Relaxed structures: VWCr2

In VWCr2, one W atom in 8 was replaced by Nb, Ta or Bi. All runs used one cell of 32 atoms, in which the atoms and the lattice relaxed.

VWCr2 (P4/mmm), relaxed in r2SCAN+rVV10+SOC:
{"group": "P4/mmm", "cell": {"a": 4.172, "c": 2.955}, "sites": [["Cr", "2e", 0, 0.5, 0.5], ["V", "1a", 0, 0, 0], ["W", "1c", 0.5, 0.5, 0]]}

VWCr2 (P4/mmm), relaxed in HISS:
{"group": "P4/mmm", "cell": {"a": 4.151, "c": 2.942}, "sites": [["Cr", "2e", 0, 0.5, 0.5], ["V", "1a", 0, 0, 0], ["W", "1c", 0.5, 0.5, 0]]}

Nb substituting for W in VWCr2 (P4/mmm), 1 in 8, relaxed in r2SCAN:
{"group": "I4/mmm", "cell": {"a": 8.374, "c": 11.88}, "sites": [["Cr", "16n", 0, 0.2497, 0.1247], ["Cr", "16n", 0, 0.2516, 0.3739], ["Nb", "2b", 0, 0, 0.5], ["V", "8f", 0.25, 0.25, 0.25], ["V", "8h", 0.2489, 0.2489, 0], ["W", "2a", 0, 0, 0], ["W", "4c", 0, 0.5, 0], ["W", "4d", 0, 0.5, 0.25], ["W", "4e", 0, 0, 0.2492]]}

Nb substituting for W in VWCr2 (P4/mmm), 1 in 8, relaxed in PBEsol:
{"group": "I4/mmm", "cell": {"a": 8.326, "c": 11.813}, "sites": [["Cr", "16n", 0, 0.2497, 0.3753], ["Cr", "16n", 0, 0.2514, 0.126], ["Nb", "2a", 0, 0, 0], ["V", "8f", 0.25, 0.25, 0.25], ["V", "8h", 0.2489, 0.2489, 0.5], ["W", "2b", 0, 0, 0.5], ["W", "4c", 0, 0.5, 0], ["W", "4d", 0, 0.5, 0.25], ["W", "4e", 0, 0, 0.2507]]}

Nb substituting for W in VWCr2 (P4/mmm), 1 in 8, relaxed in HSE06:
{"group": "I4/mmm", "cell": {"a": 8.334, "c": 11.824}, "sites": [["Cr", "16n", 0, 0.2496, 0.3754], ["Cr", "16n", 0, 0.2517, 0.1262], ["Nb", "2a", 0, 0, 0], ["V", "8f", 0.25, 0.25, 0.25], ["V", "8h", 0.249, 0.249, 0.5], ["W", "2b", 0, 0, 0.5], ["W", "4c", 0, 0.5, 0], ["W", "4d", 0, 0.5, 0.25], ["W", "4e", 0, 0, 0.2507]]}

Nb substituting for W in VWCr2 (P4/mmm), 1 in 8, relaxed in HISS:
{"group": "I4/mmm", "cell": {"a": 8.311, "c": 11.793}, "sites": [["Cr", "16n", 0, 0.2496, 0.1245], ["Cr", "16n", 0, 0.2519, 0.3736], ["Nb", "2b", 0, 0, 0.5], ["V", "8f", 0.25, 0.25, 0.25], ["V", "8h", 0.2489, 0.2489, 0], ["W", "2a", 0, 0, 0], ["W", "4c", 0, 0.5, 0], ["W", "4d", 0, 0.5, 0.25], ["W", "4e", 0, 0, 0.2492]]}

Ta substituting for W in VWCr2 (P4/mmm), 1 in 8, relaxed in r2SCAN:
{"group": "I4/mmm", "cell": {"a": 8.375, "c": 11.879}, "sites": [["Cr", "16n", 0, 0.2496, 0.1246], ["Cr", "16n", 0, 0.252, 0.3737], ["Ta", "2b", 0, 0, 0.5], ["V", "8f", 0.25, 0.25, 0.25], ["V", "8h", 0.2495, 0.2495, 0], ["W", "2a", 0, 0, 0], ["W", "4c", 0, 0.5, 0], ["W", "4d", 0, 0.5, 0.25], ["W", "4e", 0, 0, 0.2497]]}

Ta substituting for W in VWCr2 (P4/mmm), 1 in 8, relaxed in PBEsol:
{"group": "I4/mmm", "cell": {"a": 8.327, "c": 11.814}, "sites": [["Cr", "16n", 0, 0.2496, 0.1247], ["Cr", "16n", 0, 0.2518, 0.3738], ["Ta", "2b", 0, 0, 0.5], ["V", "8f", 0.25, 0.25, 0.25], ["V", "8h", 0.2494, 0.2494, 0], ["W", "2a", 0, 0, 0], ["W", "4c", 0, 0.5, 0], ["W", "4d", 0, 0.5, 0.25], ["W", "4e", 0, 0, 0.2496]]}

Ta substituting for W in VWCr2 (P4/mmm), 1 in 8, relaxed in HSE06:
{"group": "I4/mmm", "cell": {"a": 8.336, "c": 11.826}, "sites": [["Cr", "16n", 0, 0.2495, 0.3754], ["Cr", "16n", 0, 0.2522, 0.1264], ["Ta", "2a", 0, 0, 0], ["V", "8f", 0.25, 0.25, 0.25], ["V", "8h", 0.2494, 0.2494, 0.5], ["W", "2b", 0, 0, 0.5], ["W", "4c", 0, 0.5, 0], ["W", "4d", 0, 0.5, 0.25], ["W", "4e", 0, 0, 0.2503]]}

Ta substituting for W in VWCr2 (P4/mmm), 1 in 8, relaxed in HISS:
{"group": "I4/mmm", "cell": {"a": 8.314, "c": 11.793}, "sites": [["Cr", "16n", 0, 0.2495, 0.1245], ["Cr", "16n", 0, 0.2524, 0.3734], ["Ta", "2b", 0, 0, 0.5], ["V", "8f", 0.25, 0.25, 0.25], ["V", "8h", 0.2494, 0.2494, 0], ["W", "2a", 0, 0, 0], ["W", "4c", 0, 0.5, 0], ["W", "4d", 0, 0.5, 0.25], ["W", "4e", 0, 0, 0.2496]]}

Bi substituting for W in VWCr2 (P4/mmm), 1 in 8, relaxed in r2SCAN:
{"group": "I4/mmm", "cell": {"a": 8.408, "c": 11.944}, "sites": [["Bi", "2b", 0, 0, 0.5], ["Cr", "16n", 0, 0.2488, 0.1238], ["Cr", "16n", 0, 0.2572, 0.3704], ["V", "8f", 0.25, 0.25, 0.25], ["V", "8h", 0.2493, 0.2493, 0], ["W", "2a", 0, 0, 0], ["W", "4c", 0, 0.5, 0], ["W", "4d", 0, 0.5, 0.25], ["W", "4e", 0, 0, 0.2486]]}

Bi substituting for W in VWCr2 (P4/mmm), 1 in 8, relaxed in PBEsol:
{"group": "I4/mmm", "cell": {"a": 8.361, "c": 11.877}, "sites": [["Bi", "2a", 0, 0, 0], ["Cr", "16n", 0, 0.2488, 0.3761], ["Cr", "16n", 0, 0.2572, 0.1297], ["V", "8f", 0.25, 0.25, 0.25], ["V", "8h", 0.2491, 0.2491, 0.5], ["W", "2b", 0, 0, 0.5], ["W", "4c", 0, 0.5, 0], ["W", "4d", 0, 0.5, 0.25], ["W", "4e", 0, 0, 0.2515]]}

Bi substituting for W in VWCr2 (P4/mmm), 1 in 8, relaxed in r2SCAN+rVV10+SOC:
{"group": "I4/mmm", "cell": {"a": 8.385, "c": 11.908}, "sites": [["Bi", "2b", 0, 0, 0.5], ["Cr", "16n", 0, 0.2488, 0.1239], ["Cr", "16n", 0, 0.257, 0.3704], ["V", "8f", 0.25, 0.25, 0.25], ["V", "8h", 0.2495, 0.2495, 0], ["W", "2a", 0, 0, 0], ["W", "4c", 0, 0.5, 0], ["W", "4d", 0, 0.5, 0.25], ["W", "4e", 0, 0, 0.2487]]}

Bi substituting for W in VWCr2 (P4/mmm), 1 in 8, relaxed in HSE06:
{"group": "I4/mmm", "cell": {"a": 8.368, "c": 11.886}, "sites": [["Bi", "2b", 0, 0, 0.5], ["Cr", "16n", 0, 0.2488, 0.1239], ["Cr", "16n", 0, 0.2568, 0.3709], ["V", "8f", 0.25, 0.25, 0.25], ["V", "8h", 0.2499, 0.2499, 0.5], ["W", "2a", 0, 0, 0], ["W", "4c", 0, 0.5, 0], ["W", "4d", 0, 0.5, 0.25], ["W", "4e", 0, 0, 0.2491]]}

Bi substituting for W in VWCr2 (P4/mmm), 1 in 8, relaxed in HISS:
{"group": "I4/mmm", "cell": {"a": 8.357, "c": 11.88}, "sites": [["Bi", "2b", 0, 0, 0.5], ["Cr", "16n", 0, 0.2508, 0.1252], ["Cr", "16n", 0, 0.2533, 0.3734], ["V", "8f", 0.25, 0.25, 0.25], ["V", "8h", 0.2498, 0.2498, 0.5], ["W", "2a", 0, 0, 0], ["W", "4c", 0, 0.5, 0], ["W", "4d", 0, 0.5, 0.25], ["W", "4e", 0, 0, 0.2482]]}
